Computed properties of SrMgZn2Si2 (P-3m1)

The starting structure is a calculated one from the Alexandria database (agm004752509).

How was it computed?
r2SCAN: meta-GGA DFT (VASP), gave the structure
PBEsol: plane-wave DFT (VASP), relaxed for itself
MACE-MPA-0: machine-learned potential, relaxed for itself

Computing times, on virtual CPUs of a shared Intel Xeon server
Method | k-points | One run
r2SCAN (VASP) | 10×10×5 | 4.9 min on 1 CPU
PBEsol (VASP) | 10×10×5 | 64 s on 1 CPU
MS-PBEl (VASP) | 10×10×5 | 6.8 min on 1 CPU
HSE06 (VASP) | 10×10×6 | 12 min on 16 CPUs
MACE-MPA-0 | n/a | under 1 s on 1 CPU
One run is the wall time to compute the 6-atom cell from scratch, at fixed geometry with those k-points, plus any analysis of its bands, orbitals and charges, which differs between methods. HSE06 (VASP) takes its exact exchange from every second k-point along each axis.

The density of states is a broadened average over interpolated bands, and can be 20% or more from the value at the Fermi level itself.

Where are the atoms?
data_SrMgZn2Si2
_symmetry_space_group_name_H-M 'P-3m1'
_symmetry_Int_Tables_number 164
_cell_length_a 4.199
_cell_length_b 4.199
_cell_length_c 7.908
_cell_angle_alpha 90
_cell_angle_beta 90
_cell_angle_gamma 120
loop_
_atom_site_label
_atom_site_fract_x
_atom_site_fract_y
_atom_site_fract_z
Mg1 0 0 0.5
Si1 0.6667 0.3333 0.2742
Zn1 0.3333 0.6667 0.3057
Sr1 0 0 0

What does the calculation predict?
Formation energy (eV/atom): r2SCAN gives −0.292, PBEsol gives −0.274, MACE-MPA-0 gives −0.263
Volume per atom (Å³): r2SCAN gives 20.13, PBEsol gives 19.48, MACE-MPA-0 gives 19.97
Bulk modulus (GPa): PBEsol gives 59, MACE-MPA-0 gives 54
Density of states at E_F (states/eV per atom): r2SCAN gives 0.12, PBEsol gives 0.22
Shear modulus (GPa): PBEsol gives 34, MACE-MPA-0 gives 30
Debye temperature from elasticity (K): PBEsol gives 346, MACE-MPA-0 gives 330
Highest phonon at Γ (cm⁻¹): PBEsol gives 306, MACE-MPA-0 gives 251

It has no band gap in r2SCAN. It has none in HSE06 either.

What is known of its stability?
At 0 K, PBEsol finds no imaginary vibration at the zone centre.